Relaxed structures: Nb2CN

In Nb2CN, every Nb atom was replaced by Zr, Hf or Ta. Each began in the structure of Nb2CN, and the atoms and the lattice relaxed within its symmetry.

Nb2CN (C2/m), relaxed in r2SCAN (VASP):
{"group": "C2/m", "cell": {"a": 10.435, "b": 3.139, "c": 5.469, "beta": 100.27}, "sites": [["C", "4i", 0.122, 0.5, 0.8697], ["N", "4i", 0.1275, 0, 0.3773], ["Nb", "2a", 0, 0, 0], ["Nb", "2d", 0, 0.5, 0.5], ["Nb", "4i", 0.2487, 0, 0.7689]]}

Nb2CN (C2/m), relaxed in LDA (SIESTA):
{"group": "C2/m", "cell": {"a": 10.33, "b": 3.11, "c": 5.409, "beta": 100.28}, "sites": [["C", "4i", 0.1229, 0.5, 0.8712], ["N", "4i", 0.127, 0, 0.3771], ["Nb", "2a", 0, 0, 0], ["Nb", "2d", 0, 0.5, 0.5], ["Nb", "4i", 0.249, 0, 0.7648]]}

Zr2CN (C2/m), relaxed in LDA (SIESTA):
{"group": "C2/m", "cell": {"a": 10.772, "b": 3.25, "c": 5.623, "beta": 100.0}, "sites": [["C", "4i", 0.1259, 0.5, 0.8734], ["N", "4i", 0.1233, 0, 0.3766], ["Zr", "2a", 0, 0, 0], ["Zr", "2d", 0, 0.5, 0.5], ["Zr", "4i", 0.2497, 0, 0.7508]]}

Hf2CN (C2/m), relaxed in LDA (SIESTA):
{"group": "C2/m", "cell": {"a": 10.608, "b": 3.201, "c": 5.538, "beta": 100.0}, "sites": [["C", "4i", 0.1256, 0.5, 0.8731], ["Hf", "2a", 0, 0, 0], ["Hf", "2d", 0, 0.5, 0.5], ["Hf", "4i", 0.2494, 0, 0.7519], ["N", "4i", 0.1237, 0, 0.3769]]}

Ta2CN (C2/m), relaxed in r2SCAN (VASP):
{"group": "C2/m", "cell": {"a": 10.409, "b": 3.13, "c": 5.47, "beta": 100.33}, "sites": [["C", "4i", 0.1208, 0.5, 0.8676], ["N", "4i", 0.129, 0, 0.379], ["Ta", "2a", 0, 0, 0], ["Ta", "2d", 0, 0.5, 0.5], ["Ta", "4i", 0.2488, 0, 0.7728]]}

Ta2CN (C2/m), relaxed in PBE (Quantum ESPRESSO):
{"group": "C2/m", "cell": {"a": 10.425, "b": 3.14, "c": 5.478, "beta": 100.42}, "sites": [["C", "4i", 0.1216, 0.5, 0.8695], ["N", "4i", 0.1288, 0, 0.3786], ["Ta", "2a", 0, 0, 0], ["Ta", "2d", 0, 0.5, 0.5], ["Ta", "4i", 0.2484, 0, 0.7699]]}

Ta2CN (C2/m), relaxed in LDA (SIESTA):
{"group": "C2/m", "cell": {"a": 10.276, "b": 3.097, "c": 5.396, "beta": 100.31}, "sites": [["C", "4i", 0.122, 0.5, 0.8699], ["N", "4i", 0.1282, 0, 0.3782], ["Ta", "2a", 0, 0, 0], ["Ta", "2d", 0, 0.5, 0.5], ["Ta", "4i", 0.2488, 0, 0.768]]}

Hf2CN (C2/m), held on the lattice of Nb2CN, relaxed in r2SCAN (VASP):
{"group": "C2/m", "cell": {"a": 10.436, "b": 3.139, "c": 5.469, "beta": 100.27}, "sites": [["C", "4i", 0.1255, 0.5, 0.8729], ["Hf", "2a", 0, 0, 0], ["Hf", "2d", 0, 0.5, 0.5], ["Hf", "4i", 0.2496, 0, 0.7519], ["N", "4i", 0.1239, 0, 0.377]]}

Hf2CN (C2/m), held on the lattice of Nb2CN, relaxed in PBE (Quantum ESPRESSO):
{"group": "C2/m", "cell": {"a": 10.458, "b": 3.147, "c": 5.48, "beta": 100.34}, "sites": [["C", "4i", 0.1255, 0.5, 0.8731], ["Hf", "2a", 0, 0, 0], ["Hf", "2d", 0, 0.5, 0.5], ["Hf", "4i", 0.2496, 0, 0.7517], ["N", "4i", 0.124, 0, 0.3768]]}

Hf2CN (C2/m), held on the lattice of Nb2CN, relaxed in LDA (SIESTA):
{"group": "C2/m", "cell": {"a": 10.333, "b": 3.11, "c": 5.409, "beta": 100.3}, "sites": [["C", "4i", 0.1255, 0.5, 0.8733], ["Hf", "2a", 0, 0, 0], ["Hf", "2d", 0, 0.5, 0.5], ["Hf", "4i", 0.2499, 0, 0.7508], ["N", "4i", 0.1239, 0, 0.3765]]}
